Tetragonal InTlBi2 from first principles

This crystal was built from InGaBi2 (I-42d) by replacing Ga by Tl.

r2SCAN: meta-GGA DFT (our DFT code), gave the structure
PBEsol: plane-wave DFT (our DFT code), relaxed for itself
PET-MAD-S 1.6: machine-learned potential, relaxed for itself
GAM: plane-wave DFT (VASP), relaxed for itself

Computing times, on virtual CPUs of a shared Intel Xeon server
Method | k-points | One run
r2SCAN (our DFT code) | 7×7×7 | 4.5 min on 1 CPU
PBEsol (our DFT code) | 7×7×7 | 2.8 min on 1 CPU
GAM (VASP) | 7×7×7 | not given
r2SCAN+SOC (our DFT code) | 7×7×7 | 2.8 min on 6 CPUs
HSE06 (our DFT code) | 7×7×7 | 3 min on 16 CPUs
PET-MAD-S 1.6 | n/a | under 1 s on 1 CPU
One run is the wall time to compute the 8-atom cell from scratch, at fixed geometry with those k-points, plus any analysis of its bands, orbitals and charges, which differs between methods.

GAM is a nonseparable gradient functional of the Minnesota family, made for molecules, including those with transition metals. The density of states is a broadened average over interpolated bands, and can be 20% or more from the value at the Fermi level itself.

Formation energy (eV/atom): r2SCAN gives 0.044, PBEsol gives 0.145, PET-MAD-S 1.6 gives 0.035, GAM gives 0.122
Volume per atom (Å³): r2SCAN gives 39.87, PBEsol gives 39.10, PET-MAD-S 1.6 gives 39.65, GAM gives 45.70
Bulk modulus (GPa): PET-MAD-S 1.6 gives 35
Density of states at E_F (states/eV per atom): r2SCAN gives 0.13, PBEsol gives 0.17, GAM gives 0.25
Highest phonon at Γ (cm⁻¹): r2SCAN gives 139, PBEsol gives 138, PET-MAD-S 1.6 gives 142

It has no band gap in r2SCAN, and the states at the Fermi level are mainly Bi p. It has none in HSE06 either.

At 0 K, r2SCAN finds no imaginary vibration at the zone centre, though PBEsol finds a vibration that is very soft or unstable. In r2SCAN it is unstable against its elements.

The crystal is tetragonal (I-42d). Its primitive cell in POSCAR format:
InTlBi2
1.0
-3.4168 3.4168 6.8299
3.4168 -3.4168 6.8299
3.4168 3.4168 -6.8299
Tl In Bi
2 2 4
Direct
0.25 0.75 0.5
0.5 0.5 0
0.75 0.25 0.5
0 0 0
0.6323 0.625 0.5073
0.375 0.8823 0.0073
0.1177 0.125 0.4927
0.875 0.3677 0.9927